Relaxed structures: Sn3Ge2Si

In Sn3Ge2Si, every Sn atom was replaced by C or Pb. Each began in the structure of Sn3Ge2Si, and the atoms and the lattice relaxed within its symmetry.

C3Ge2Si (P3m1), relaxed in PBE (VASP):
{"group": "P3m1", "cell": {"a": 3.203, "c": 7.85}, "sites": [["C", "1a", 0, 0, 0.2417], ["C", "1b", "1/3", "2/3", 0.5827], ["C", "1c", "2/3", "1/3", 0.9254], ["Ge", "1b", "1/3", "2/3", 0.3293], ["Ge", "1c", "2/3", "1/3", 0.6694], ["Si", "1a", 0, 0, 0.0014]]}

Pb3Ge2Si (P3m1), held on the lattice of Sn3Ge2Si, relaxed in PBE (VASP):
{"group": "P3m1", "cell": {"a": 4.368, "c": 10.65}, "sites": [["Ge", "1b", "1/3", "2/3", 0.3317], ["Ge", "1c", "2/3", "1/3", 0.6687], ["Pb", "1a", 0, 0, 0.246], ["Pb", "1b", "1/3", "2/3", 0.5836], ["Pb", "1c", "2/3", "1/3", 0.9213], ["Si", "1a", 0, 0, 0.9988]]}
